Relaxed structures: CaTeO4

In CaTeO4, one Ca atom in 8 was replaced by Cu, Zn or Y. All runs used one cell of 48 atoms, in which the atoms and the lattice relaxed.

CaTeO4 (Pbcn), relaxed in r2SCAN:
{"group": "Pbcn", "cell": {"a": 5.234, "b": 12.688, "c": 5.004}, "sites": [["Ca", "4c", 0, 0.1697, 0.25], ["O", "8d", 0.202, 0.4559, 0.928], ["O", "8d", 0.2198, 0.327, 0.3842], ["Te", "4c", 0, 0.4278, 0.25]]}

Cu substituting for Ca in CaTeO4 (Pbcn), 1 in 8, spin-polarized, relaxed in r2SCAN:
48
Lattice="-5.1918 -0.0778 5.0235 5.158 0.0516 4.9885 0.1564 12.5741 -0.0323" pbc="T T T"
Cu 0.316 2.265 1.193
Te 0.221 5.276 1.169
O -0.791 3.809 1.797
O -1.384 10.346 1.969
O -0.978 6.618 2.1
O -1.568 0.517 2.18
O 1.2 5.671 2.814
O 1.607 12.067 2.863
O 1.472 2.249 3
O 1.188 8.431 2.979
Ca -2.426 4.103 3.554
Te 0.09 7.128 3.685
Te -2.643 0.932 3.76
Te 2.566 0.947 3.778
Ca 2.704 4.15 3.787
Ca 0.076 10.438 3.757
O -1.1 8.39 4.317
O 3.779 2.176 4.448
O 4.097 8.497 4.429
O -1.46 2.162 4.453
O -0.945 5.655 4.597
O 4.259 5.711 4.597
O 3.707 12.001 4.621
O -1.534 12.005 4.65
O 1.132 6.837 5.314
O 1.478 0.612 5.361
O -3.762 0.685 5.419
O -4.015 6.742 5.353
O -3.795 3.975 5.474
O 1.255 4.089 5.627
O -3.752 10.427 5.555
O 1.499 10.431 5.611
Te 0.073 5.366 6.238
Ca -2.549 8.407 6.165
Ca -0.067 2.109 6.295
Ca 2.672 8.428 6.284
Te -2.586 11.671 6.255
Te 2.679 11.71 6.258
O -1.079 4.119 6.946
O -1.445 10.347 6.866
O -0.979 6.853 7.113
O -1.596 0.483 7.179
O 1.144 5.755 7.83
O 1.569 12.104 7.842
O 1.437 2.279 8.021
O 1.206 8.468 8.105
Te 0.058 7.172 8.746
Ca 0.048 10.452 8.651

Cu substituting for Ca in CaTeO4 (Pbcn), 1 in 8, spin-polarized, relaxed in PBEsol:
48
Lattice="-5.1864 -0.0888 5.0313 5.1637 0.0585 5.0075 0.1783 12.5583 -0.0374" pbc="T T T"
Cu 0.405 2.291 1.231
Te 0.238 5.276 1.168
O -0.759 3.789 1.81
O -1.372 10.302 1.972
O -0.974 6.617 2.101
O -1.56 0.498 2.188
O 1.233 5.673 2.816
O 1.61 12.052 2.873
O 1.467 2.268 3.008
O 1.208 8.441 2.985
Ca -2.402 4.083 3.558
Te 0.106 7.126 3.694
Te -2.642 0.926 3.768
Te 2.563 0.947 3.793
Ca 2.718 4.154 3.799
Ca 0.092 10.423 3.756
O -1.082 8.398 4.34
O 3.773 2.198 4.442
O 4.117 8.512 4.441
O -1.452 2.161 4.471
O -0.941 5.644 4.601
O 4.266 5.713 4.61
O 3.737 11.983 4.633
O -1.504 11.971 4.653
O 1.166 6.823 5.323
O 1.462 0.612 5.383
O -3.772 0.684 5.438
O -3.979 6.73 5.354
O -3.767 3.95 5.474
O 1.269 4.058 5.632
O -3.735 10.388 5.561
O 1.511 10.402 5.618
Te 0.09 5.348 6.249
Ca -2.528 8.391 6.181
Ca -0.065 2.1 6.322
Ca 2.686 8.421 6.284
Te -2.563 11.64 6.267
Te 2.696 11.687 6.277
O -1.421 10.307 6.89
O -1.073 4.098 6.962
O -0.969 6.843 7.125
O -1.583 0.471 7.194
O 1.178 5.737 7.844
O 1.571 12.087 7.866
O 1.451 2.296 8.035
O 1.237 8.469 8.111
Ca 0.072 10.434 8.672
Te 0.085 7.166 8.759

Cu substituting for Ca in CaTeO4 (Pbcn), 1 in 8, spin-polarized, relaxed in HSE06:
48
Lattice="-5.2246 -0.0843 5.0066 5.2053 0.0575 4.9869 0.1727 12.5707 -0.0329" pbc="T T T"
Te 0.237 5.294 1.171
Cu 0.418 2.294 1.26
O -0.745 3.832 1.812
O -1.411 10.345 1.948
O -0.948 6.63 2.096
O -1.611 0.494 2.175
O 1.213 5.687 2.805
O 1.646 12.073 2.854
O 1.481 2.238 3.005
O 1.197 8.423 2.983
Ca -2.426 4.088 3.556
Te 0.103 7.122 3.68
Ca 0.083 10.433 3.729
Te -2.665 0.91 3.75
Te 2.58 0.939 3.769
Ca 2.742 4.159 3.775
O -1.079 8.378 4.317
O -1.481 2.129 4.444
O 3.774 2.176 4.403
O 4.155 8.48 4.416
O -0.915 5.654 4.587
O 4.333 5.712 4.6
O -1.55 11.985 4.633
O 3.728 12.003 4.615
O 1.506 0.617 5.35
O -4.046 6.747 5.332
O 1.14 6.833 5.301
O -3.757 0.679 5.412
O -3.801 4.007 5.463
O -3.749 10.429 5.548
O 1.271 4.099 5.606
O 1.529 10.447 5.589
Te 0.099 5.368 6.222
Ca -2.544 8.395 6.165
Te -2.582 11.663 6.24
Te 2.703 11.713 6.245
Ca -0.055 2.108 6.288
Ca 2.701 8.432 6.257
O -1.049 4.124 6.924
O -1.451 10.347 6.861
O -0.946 6.837 7.102
O -1.626 0.476 7.156
O 1.163 5.749 7.81
O 1.609 12.099 7.83
O 1.472 2.264 8.016
O 1.219 8.455 8.078
Ca 0.065 10.443 8.65
Te 0.088 7.159 8.724

Zn substituting for Ca in CaTeO4 (Pbcn), 1 in 8, relaxed in r2SCAN:
48
Lattice="-5.1765 0 5.0237 5.1376 0 4.9831 0 12.5865 0" pbc="T T T"
Zn -0.005 2.202 1.251
Te -0.005 5.268 1.251
O -1.107 3.936 1.932
O -1.401 10.449 1.982
O -1.485 0.656 2.142
O -1.08 6.734 2.135
O 1.046 5.674 2.854
O 1.511 12.021 2.864
O 1.405 2.178 3.002
O 1.121 8.455 3.018
Te 2.564 0.92 3.742
Ca 2.564 4.127 3.742
Te -0.004 7.175 3.72
Te -2.593 0.983 3.763
Ca -2.593 4.169 3.763
Ca -0.007 10.464 3.828
O -1.171 8.456 4.358
O -1.462 2.245 4.473
O 3.723 2.178 4.483
O 4.007 8.455 4.467
O -1.069 5.737 4.641
O 4.082 5.674 4.631
O 3.617 12.021 4.621
O -1.571 12.093 4.66
O 1.506 0.566 5.343
O -3.701 0.656 5.384
O -4.106 6.734 5.391
O 1.033 6.873 5.354
O -3.785 10.449 5.543
O -4.08 3.936 5.594
O 1.133 4.128 5.586
O 1.447 10.421 5.641
Ca -2.632 8.447 6.186
Te -2.658 11.725 6.247
Ca -0.024 2.144 6.254
Te -0.024 5.396 6.254
Ca 2.583 8.447 6.323
Te 2.61 11.725 6.261
O -1.182 4.128 6.922
O -1.495 10.421 6.867
O -1.555 0.566 7.165
O -1.081 6.873 7.154
O 1.522 12.093 7.848
O 1.021 5.737 7.867
O 1.414 2.245 8.036
O 1.123 8.456 8.151
Ca -0.042 10.464 8.681
Te -0.045 7.175 8.789

Zn substituting for Ca in CaTeO4 (Pbcn), 1 in 8, relaxed in PBEsol:
48
Lattice="-5.1668 0 5.0325 5.1304 0 4.9944 0 12.5709 0" pbc="T T T"
Zn -0.005 2.2 1.253
Te -0.005 5.258 1.253
O -1.111 3.916 1.94
O -1.394 10.417 1.99
O -1.466 0.658 2.144
O -1.093 6.729 2.138
O 1.058 5.667 2.861
O 1.495 12.002 2.873
O 1.4 2.193 3.006
O 1.123 8.464 3.022
Te -0.004 7.173 3.728
Te 2.561 0.922 3.751
Te -2.588 0.986 3.77
Ca 2.561 4.121 3.751
Ca -2.588 4.161 3.77
Ca -0.006 10.449 3.835
O -1.174 8.463 4.375
O 3.721 2.193 4.495
O -1.455 2.258 4.487
O 3.998 8.464 4.479
O -1.082 5.729 4.65
O 4.063 5.667 4.64
O 3.627 12.002 4.628
O -1.553 12.074 4.668
O 1.491 0.565 5.357
O -3.71 0.658 5.395
O -4.083 6.729 5.401
O 1.046 6.866 5.366
O -3.782 10.417 5.549
O -4.065 3.916 5.599
O 1.137 4.106 5.593
O 1.442 10.392 5.648
Ca -2.625 8.439 6.203
Ca -0.023 2.143 6.267
Te -0.023 5.384 6.267
Ca 2.58 8.439 6.331
Te -2.654 11.704 6.26
Te 2.609 11.704 6.274
O -1.182 4.106 6.941
O -1.487 10.392 6.886
O -1.536 0.565 7.177
O -1.092 6.866 7.168
O 1.036 5.729 7.884
O 1.508 12.074 7.866
O 1.41 2.258 8.047
O 1.128 8.463 8.159
Ca -0.039 10.449 8.698
Te -0.042 7.173 8.805

Zn substituting for Ca in CaTeO4 (Pbcn), 1 in 8, relaxed in HSE06:
48
Lattice="-5.2113 0 5.0178 5.1606 0 4.9653 0 12.5942 0" pbc="T T T"
Zn -0.006 2.251 1.248
Te -0.006 5.299 1.248
O -1.104 3.971 1.923
O -1.432 10.458 1.963
O -1.523 0.635 2.146
O -1.073 6.751 2.13
O 1.029 5.686 2.848
O 1.534 12.038 2.851
O 1.425 2.175 2.996
O 1.111 8.444 3.022
Te 2.574 0.917 3.731
Ca 2.574 4.133 3.731
Te -0.015 7.174 3.718
Te -2.612 0.957 3.757
Ca -2.612 4.151 3.757
Ca -0.01 10.468 3.791
O 4.037 8.444 4.439
O -1.17 8.452 4.36
O -1.486 2.219 4.459
O 3.723 2.175 4.465
O -1.068 5.738 4.63
O 4.119 5.686 4.613
O 3.614 12.038 4.611
O -1.594 12.086 4.655
O 1.522 0.57 5.325
O 1.014 6.867 5.342
O -3.701 0.635 5.368
O -4.151 6.751 5.383
O -4.12 3.971 5.591
O 1.12 4.138 5.573
O 1.454 10.441 5.603
O -3.792 10.458 5.551
Ca -0.032 2.145 6.239
Te -0.032 5.401 6.239
Ca -2.644 8.457 6.195
Te -2.668 11.736 6.241
Te 2.605 11.736 6.237
Ca 2.581 8.457 6.283
O -1.183 4.138 6.906
O -1.518 10.441 6.876
O -1.078 6.867 7.137
O -1.586 0.57 7.154
O 1.005 5.738 7.849
O 1.531 12.086 7.824
O 1.423 2.219 8.019
O 1.107 8.452 8.119
Ca -0.053 10.468 8.687
Te -0.048 7.174 8.761

Y substituting for Ca in CaTeO4 (Pbcn), 1 in 8, relaxed in r2SCAN:
48
Lattice="-5.2033 0 5.0614 5.1939 0 5.0514 0 12.6882 0" pbc="T T T"
Y -0.001 2.157 1.264
Te -0.001 5.424 1.264
O -1.099 4.056 1.956
O -1.452 10.496 1.975
O -1.524 0.629 2.166
O -1.081 6.856 2.184
O 1.057 5.764 2.878
O 1.524 12.139 2.875
O 1.462 2.215 3.046
O 1.126 8.54 3.086
Te 2.596 0.911 3.79
Te -2.603 0.955 3.795
Ca -2.603 4.217 3.795
Ca 2.596 4.221 3.79
Te -0.005 7.258 3.799
Ca -0.011 10.529 3.812
O -1.447 2.239 4.466
O 3.73 2.215 4.534
O -1.155 8.541 4.475
O 4.065 8.54 4.493
O -1.061 5.773 4.703
O 4.135 5.764 4.702
O 3.668 12.139 4.704
O -1.557 12.169 4.699
O -3.682 0.629 5.423
O 1.531 0.572 5.399
O -4.125 6.856 5.405
O 1.057 6.897 5.413
O -4.107 4.056 5.633
O 1.145 4.134 5.635
O -3.753 10.496 5.614
O 1.448 10.474 5.642
Ca -0.006 2.157 6.32
Te -0.006 5.417 6.32
Ca -2.613 8.488 6.311
Ca 2.601 8.488 6.33
Te -2.604 11.763 6.322
Te 2.592 11.763 6.318
O -1.157 4.134 7.006
O -1.46 10.474 6.999
O -1.542 0.572 7.242
O -1.069 6.897 7.228
O 1.049 5.773 7.938
O 1.546 12.169 7.942
O 1.435 2.239 8.175
O 1.143 8.541 8.166
Te -0.007 7.258 8.842
Ca -0.001 10.529 8.829

Y substituting for Ca in CaTeO4 (Pbcn), 1 in 8, relaxed in PBEsol:
48
Lattice="-5.1932 0 5.0691 5.1818 0 5.057 0 12.6676 0" pbc="T T T"
Y -0.001 2.157 1.266
Te -0.001 5.41 1.266
O -1.099 4.03 1.965
O -1.444 10.465 1.98
O -1.509 0.63 2.164
O -1.095 6.846 2.185
O 1.068 5.753 2.883
O 1.506 12.117 2.881
O 1.454 2.224 3.043
O 1.126 8.545 3.086
Te 2.589 0.912 3.794
Te -2.598 0.959 3.8
Ca -2.598 4.207 3.8
Ca 2.589 4.212 3.794
Te -0.007 7.252 3.804
Ca -0.012 10.508 3.816
O 3.725 2.224 4.545
O -1.437 2.251 4.475
O -1.158 8.547 4.488
O 4.052 8.545 4.502
O -1.076 5.761 4.707
O 4.11 5.753 4.706
O -1.54 12.146 4.706
O 3.673 12.117 4.707
O -3.687 0.63 5.436
O 1.512 0.573 5.407
O -4.101 6.846 5.415
O 1.069 6.887 5.421
O -4.097 4.03 5.635
O 1.145 4.108 5.636
O 1.44 10.443 5.642
O -3.752 10.465 5.62
Ca -0.007 2.157 6.329
Te -0.007 5.401 6.329
Ca -2.608 8.477 6.324
Ca 2.594 8.477 6.334
Te -2.6 11.74 6.332
Te 2.586 11.74 6.325
O -1.16 4.108 7.022
O -1.454 10.443 7.015
O -1.083 6.887 7.236
O -1.526 0.573 7.251
O 1.062 5.761 7.95
O 1.526 12.146 7.952
O 1.423 2.251 8.183
O 1.144 8.547 8.169
Ca -0.003 10.508 8.842
Te -0.007 7.252 8.853
